Computed properties of CuZnS2O8 (C2/m)

The starting structure is a calculated one, made by putting other elements into a structure from the Materials Project or the Crystallography Open Database and relaxing it with the learned potential PET-OMat.

The DFT code relaxed the cell in HSE06, with the DFT code's soft PAW datasets, plane waves to 420 eV, Gaussian smearing of 0.1 eV. A copy was also relaxed with r2SCAN and the machine-learned potential SevenNet-l3i5.

Computing times, on virtual CPUs of a shared Intel Xeon server
Method | k-points | One run
HSE06 | 7×7×5 | 9.9 min on 8 CPUs
r2SCAN | 7×7×5 | 3.7 min on 2 CPUs
r2SCAN (second run) | 7×7×5 | 3.9 min on 1 CPU
HISS | 4×4×3 | 6.3 min on 2 CPUs
SevenNet-l3i5 | n/a | 1.5 s on 1 CPU
PBEsol+DMFT (w2dynamics) | 8×8×6 | not given
One run is the wall time to compute the 12-atom cell from scratch, at fixed geometry with those k-points, plus any analysis of its bands, orbitals and charges, which differs between methods. DMFT's k-points and times are for primitive cells, which can have fewer atoms, and one run covers its bands and all the iterations of its loop.

A machine-learned potential finds that this structure, once disturbed, distorts and gains at least 10 meV per atom. The formation energy's elemental references include the S8 molecule. Bulk CuZnS2O8 was computed with parallel spins. At its relaxed geometry under PBEsol, the lower of two antiparallel starts ends within 15 meV per magnetic atom, so the true order is left open. That test may not hold for HSE06, which finds much larger moments.

The crystal is monoclinic (C2/m). Its primitive cell in fractional coordinates:
a, b, c = 4.725, 4.725, 6.639 Å; α, β, γ = 91.82°, 91.82°, 67.4°
O 0.2368 0.2368 0.0673
O 0.7632 0.7632 0.9327
O 0.2449 0.2449 0.4341
O 0.7551 0.7551 0.5659
O 0.7771 0.3161 0.7466
O 0.2229 0.6839 0.2534
O 0.6839 0.2229 0.2534
O 0.3161 0.7771 0.7466
S 0.3436 0.3436 0.2533
S 0.6564 0.6564 0.7467
Cu 0 0 0
Zn 0 0 0.5

Method | Band gap (eV) | Formation energy (eV/atom) | Spin moment per atom (μB) | Volume per atom (Å³)
HSE06 | 3.15 | −1.348 | 0.08 | 11.39
r2SCAN | 0.65 | −1.390 | 0.08 | 11.11
SevenNet-l3i5 | n/a | −1.214 | n/a | 11.71

The hybrid HISS in a DFT program disagrees on the band gap, giving 4.38 eV. Dynamical mean-field theory (PBEsol+DMFT in w2dynamics; U = 9.4 eV and J = 0.98 eV on Cu d; a static U of 8 eV on O p and 3 eV on S p) describes the paramagnet at 600 K. Such results depend on U and J, and a gap is typically 0.6 eV off. The paramagnet is an insulator, whose states are 24% Cu d just below the gap and 96% just above. It has a gap of about 4.9 eV and unscreened d moments of up to 1.0 μB.

At 0 K, SevenNet-l3i5 finds it unstable against strain.